Crystal record: PbHg2I6 (R3m)

PbHg2I6 was derived from PbCd2I6 (R3m; itself made from CdI2 by substitution) by replacing Cd by Hg.

The geometry is from PBE+D3(BJ) (VASP, 450 eV cutoff) under symmetry constraints. Single-point runs followed with r2SCAN+D3(BJ) (VASP). Values from the machine-learned potential MACE-MPA-0+D3(BJ) follow a separate relaxation.

Computing times, on virtual CPUs of a shared server
Method | k-points | One run
PBE+D3(BJ) (VASP) | 6×6×6 | 3.5 min on 2 CPUs
r2SCAN+D3(BJ) (VASP) | 6×6×6 | 34 min on 2 CPUs
MACE-MPA-0+D3(BJ) | n/a | under 1 s on 1 CPU
One run is the wall time to compute the 9-atom cell from scratch, at fixed geometry with those k-points, plus any analysis of its bands, orbitals and charges, which differs between methods.

A machine-learned potential finds that this structure, once disturbed, distorts and gains at least 24 meV per atom. Spin-orbit coupling is left out of the properties listed below, though the crystal holds Hg, I and Pb. The formation energy's elemental references include the I2 molecule.

The crystal is trigonal (R3m). Its primitive cell in extended XYZ format, in Å:
9
Lattice="-4.3639 0 0 2.1819 -3.7792 0 2.1819 1.2597 20.5455" pbc="T T T"
Hg 0 0 0.12
Hg -2.182 -1.26 6.741
I 2.182 -1.26 18.944
I -2.182 -1.26 1.84
I 0 -2.519 11.688
I 0 0 8.461
I 0 -2.519 5.017
I 0 0 15.684
Pb 2.182 -1.26 13.686

Property | PBE+D3(BJ) | MACE-MPA-0+D3(BJ) | r2SCAN+D3(BJ)
Band gap (eV) | 1.11 | n/a | 1.33
Formation energy (eV/atom) | −0.654 | −0.692 | n/a
Volume per atom (Å³) | 37.65 | 37.19 | n/a
Harmonic-mean electron mass (m_e) | 0.475 | n/a | 0.497

In PBE+D3(BJ) the gap is indirect; the valence edge is mainly I p; the conduction edge is mainly Hg s and I p. Local-orbital LDA in the program SIESTA disagrees on the formation energy, giving −0.890 eV/atom.

At 0 K, MACE-MPA-0+D3(BJ) finds it unstable against strain.